Relaxed structures: HfFePd6

One point defect at a time was put into HfFePd6: Pd vacancy (next to 4 Hf and 8 Pd); Fe-on-Pd antisite (next to 4 Hf and 8 Pd); Pd-on-Hf antisite. The perfect cell has 32 atoms. Its lattice was held, and the atoms relaxed.

HfFePd6 (P4/mmm), spin-polarized, relaxed in r2SCAN (our DFT code):
{"group": "P4/mmm", "cell": {"a": 3.93, "c": 7.835}, "sites": [["Fe", "1b", 0, 0, 0.5], ["Hf", "1a", 0, 0, 0], ["Pd", "1c", 0.5, 0.5, 0], ["Pd", "1d", 0.5, 0.5, 0.5], ["Pd", "4i", 0, 0.5, 0.2559]]}

A neutral Pd vacancy (next to 4 Hf and 8 Pd) in HfFePd6 (P4/mmm), 32-atom cell, spin-polarized, relaxed in PBEsol (VASP):
{"group": "I4/mmm", "cell": {"a": 7.793, "c": 15.541}, "sites": [["Fe", "8f", 0.25, 0.25, 0.25], ["Hf", "8h", 0.2451, 0.2451, 0], ["Pd", "2b", 0, 0, 0.5], ["Pd", "4c", 0, 0.5, 0], ["Pd", "4d", 0, 0.5, 0.25], ["Pd", "4e", 0, 0, 0.2496], ["Pd", "16n", 0, 0.2477, 0.1264], ["Pd", "16n", 0, 0.2504, 0.3724]]}

A neutral Pd vacancy (next to 4 Hf and 8 Pd) in HfFePd6 (P4/mmm), 32-atom cell, spin-polarized, relaxed in LDA (our DFT code):
{"group": "I4/mmm", "cell": {"a": 7.727, "c": 15.408}, "sites": [["Fe", "8f", 0.25, 0.25, 0.25], ["Hf", "8h", 0.2447, 0.2447, 0.5], ["Pd", "2a", 0, 0, 0], ["Pd", "4c", 0, 0.5, 0], ["Pd", "4d", 0, 0.5, 0.25], ["Pd", "4e", 0, 0, 0.2504], ["Pd", "16n", 0, 0.2477, 0.373], ["Pd", "16n", 0, 0.2503, 0.1279]]}

A neutral Pd vacancy (next to 4 Hf and 8 Pd) in HfFePd6 (P4/mmm), 32-atom cell, spin-polarized, relaxed in r2SCAN (our DFT code):
{"group": "I4/mmm", "cell": {"a": 7.86, "c": 15.67}, "sites": [["Fe", "8f", 0.25, 0.25, 0.25], ["Hf", "8h", 0.2457, 0.2457, 0.5], ["Pd", "2a", 0, 0, 0], ["Pd", "4c", 0, 0.5, 0], ["Pd", "4d", 0, 0.5, 0.25], ["Pd", "4e", 0, 0, 0.2508], ["Pd", "16n", 0, 0.2474, 0.3744], ["Pd", "16n", 0, 0.2503, 0.1274]]}

A neutral Fe-on-Pd antisite (next to 4 Hf and 8 Pd) in HfFePd6 (P4/mmm), 32-atom cell, spin-polarized, relaxed in PBEsol (VASP):
{"group": "I4/mmm", "cell": {"a": 7.793, "c": 15.541}, "sites": [["Fe", "2a", 0, 0, 0], ["Fe", "8f", 0.25, 0.25, 0.25], ["Hf", "8h", 0.2489, 0.2489, 0.5], ["Pd", "2b", 0, 0, 0.5], ["Pd", "4c", 0, 0.5, 0], ["Pd", "4d", 0, 0.5, 0.25], ["Pd", "4e", 0, 0, 0.2488], ["Pd", "16n", 0, 0.2478, 0.1254], ["Pd", "16n", 0, 0.2501, 0.3713]]}

A neutral Fe-on-Pd antisite (next to 4 Hf and 8 Pd) in HfFePd6 (P4/mmm), 32-atom cell, spin-polarized, relaxed in LDA (our DFT code):
{"group": "I4/mmm", "cell": {"a": 7.727, "c": 15.408}, "sites": [["Fe", "2b", 0, 0, 0.5], ["Fe", "8f", 0.25, 0.25, 0.25], ["Hf", "8h", 0.25, 0.25, 0], ["Pd", "2a", 0, 0, 0], ["Pd", "4c", 0, 0.5, 0], ["Pd", "4d", 0, 0.5, 0.25], ["Pd", "4e", 0, 0, 0.2508], ["Pd", "16n", 0, 0.2479, 0.374], ["Pd", "16n", 0, 0.2503, 0.129]]}

A neutral Fe-on-Pd antisite (next to 4 Hf and 8 Pd) in HfFePd6 (P4/mmm), 32-atom cell, spin-polarized, relaxed in r2SCAN (our DFT code):
{"group": "I4/mmm", "cell": {"a": 7.86, "c": 15.67}, "sites": [["Fe", "2b", 0, 0, 0.5], ["Fe", "8f", 0.25, 0.25, 0.25], ["Hf", "8h", 0.2459, 0.2459, 0], ["Pd", "2a", 0, 0, 0], ["Pd", "4c", 0, 0.5, 0], ["Pd", "4d", 0, 0.5, 0.25], ["Pd", "4e", 0, 0, 0.2521], ["Pd", "16n", 0, 0.2481, 0.3759], ["Pd", "16n", 0, 0.2501, 0.1286]]}

A neutral Pd-on-Hf antisite in HfFePd6 (P4/mmm), 32-atom cell, spin-polarized, relaxed in PBEsol (VASP):
{"group": "I4/mmm", "cell": {"a": 7.793, "c": 15.541}, "sites": [["Fe", "4d", 0, 0.5, 0.25], ["Fe", "4e", 0, 0, 0.2495], ["Hf", "2b", 0, 0, 0.5], ["Hf", "4c", 0, 0.5, 0], ["Pd", "2a", 0, 0, 0], ["Pd", "8f", 0.25, 0.25, 0.25], ["Pd", "8h", 0.2499, 0.2499, 0], ["Pd", "16n", 0, 0.2494, 0.3718], ["Pd", "16n", 0, 0.251, 0.1287]]}

A neutral Pd-on-Hf antisite in HfFePd6 (P4/mmm), 32-atom cell, spin-polarized, relaxed in LDA (our DFT code):
{"group": "I4/mmm", "cell": {"a": 7.727, "c": 15.408}, "sites": [["Fe", "4d", 0, 0.5, 0.25], ["Fe", "4e", 0, 0, 0.2493], ["Hf", "2b", 0, 0, 0.5], ["Hf", "4c", 0, 0.5, 0], ["Pd", "2a", 0, 0, 0], ["Pd", "8f", 0.25, 0.25, 0.25], ["Pd", "8h", 0.2497, 0.2497, 0], ["Pd", "16n", 0, 0.2494, 0.3714], ["Pd", "16n", 0, 0.2508, 0.129]]}

A neutral Pd-on-Hf antisite in HfFePd6 (P4/mmm), 32-atom cell, spin-polarized, relaxed in r2SCAN (our DFT code):
{"group": "I4/mmm", "cell": {"a": 7.86, "c": 15.67}, "sites": [["Fe", "4d", 0, 0.5, 0.25], ["Fe", "4e", 0, 0, 0.2495], ["Hf", "2b", 0, 0, 0.5], ["Hf", "4c", 0, 0.5, 0], ["Pd", "2a", 0, 0, 0], ["Pd", "8f", 0.25, 0.25, 0.25], ["Pd", "8h", 0.25, 0.25, 0], ["Pd", "16n", 0, 0.2492, 0.372], ["Pd", "16n", 0, 0.2515, 0.1288]]}
